Relaxed structures: WMoSSe3

Sheets with different numbers of (100) layers were taken from layered WMoSSe3, stacked as in the bulk. Indices refer to the conventional cell of the ordered crystal (Cm). Each sheet stands free in vacuum, and its atoms and in-plane lattice relaxed.

WMoSSe3 (Cm), relaxed in r2SCAN+D3(BJ) (VASP):
{"group": "Cm", "cell": {"a": 26.416, "b": 3.268, "c": 5.657, "beta": 101.94}, "sites": [["Mo", "2a", 0.123, 0.5, 0.2916], ["Mo", "2a", 0.3768, 0, 0.7016], ["S", "2a", 0.0646, 0.5, 0.9029], ["S", "2a", 0.4355, 0.5, 0.596], ["Se", "2a", 0.0583, 0, 0.3988], ["Se", "2a", 0.1873, 0, 0.5232], ["Se", "2a", 0.1886, 0.5, 0.0235], ["Se", "2a", 0.3112, 0.5, 0.4765], ["Se", "2a", 0.3128, 0, 0.9774], ["Se", "2a", 0.4416, 0, 0.1012], ["W", "2a", 0.123, 0, 0.7962], ["W", "2a", 0.3771, 0.5, 0.2111]]}

WMoSSe3 (Cm), relaxed in PBE+D3(BJ) (VASP):
{"group": "Cm", "cell": {"a": 25.869, "b": 3.247, "c": 5.622, "beta": 102.09}, "sites": [["Mo", "2a", 0.1231, 0.5, 0.2919], ["Mo", "2a", 0.3768, 0, 0.7014], ["S", "2a", 0.0628, 0.5, 0.902], ["S", "2a", 0.4373, 0.5, 0.5977], ["Se", "2a", 0.0563, 0, 0.3971], ["Se", "2a", 0.1896, 0, 0.5252], ["Se", "2a", 0.1909, 0.5, 0.0264], ["Se", "2a", 0.309, 0.5, 0.4746], ["Se", "2a", 0.3105, 0, 0.9743], ["Se", "2a", 0.4437, 0, 0.102], ["W", "2a", 0.1231, 0, 0.7968], ["W", "2a", 0.377, 0.5, 0.2104]]}

A sheet of WMoSSe3 (Cm), 1 layer, relaxed in r2SCAN+D3(BJ) (VASP):
6
Lattice="5.6616 0 0 0 3.2691 0 0 0 16.4041" pbc="T T F"
Se 1.942 0 6.512
S 4.765 1.635 6.683
W 3.839 0 8.191
Mo 0.984 1.635 8.191
Se 1.942 0 9.854
Se 4.769 1.635 9.887

A sheet of WMoSSe3 (Cm), 2 layers, relaxed in r2SCAN+D3(BJ) (VASP):
12
Lattice="5.6587 0 0 0 3.2691 0 0 0 22.7988" pbc="T T F"
Se 1.94 0 6.423
S 4.762 1.635 6.594
W 3.836 0 8.101
Mo 0.983 1.635 8.102
Se 1.941 0 9.765
Se 4.765 1.635 9.797
Se 3.824 0 13.039
Se 0.999 1.635 12.998
Mo 1.916 0 14.695
W 4.794 1.635 14.702
S 0.994 1.635 16.208
Se 3.824 0 16.375

A sheet of WMoSSe3 (Cm), 2 layers, relaxed in PBE+D3(BJ) (VASP):
12
Lattice="5.6246 0 0 0 3.2498 0 0 0 22.7988" pbc="T T F"
Se 1.926 0 6.482
S 4.736 1.625 6.657
W 3.813 0 8.178
Mo 0.977 1.625 8.18
Se 1.927 0 9.862
Se 4.738 1.625 9.894
Se 3.799 0 12.939
Se 0.996 1.625 12.903
Mo 1.906 0 14.618
W 4.763 1.625 14.623
S 0.991 1.625 16.143
Se 3.798 0 16.317
